Relaxed structures: PbB2SnO6

In PbB2SnO6, every Sn atom was replaced by Si, V or Ge. Each began in the structure of PbB2SnO6, and the atoms and the lattice relaxed within its symmetry.

PbB2GeO6 (R-3), held on the lattice of PbB2SnO6, relaxed in PBEsol:
{"group": "R-3", "cell": {"a": 4.979, "c": 16.898}, "sites": [["B", "6c", 0, 0, 0.2272], ["Ge", "3b", 0, 0, 0.5], ["O", "18f", 0.0245, 0.4281, 0.8988], ["Pb", "3a", 0, 0, 0]]}
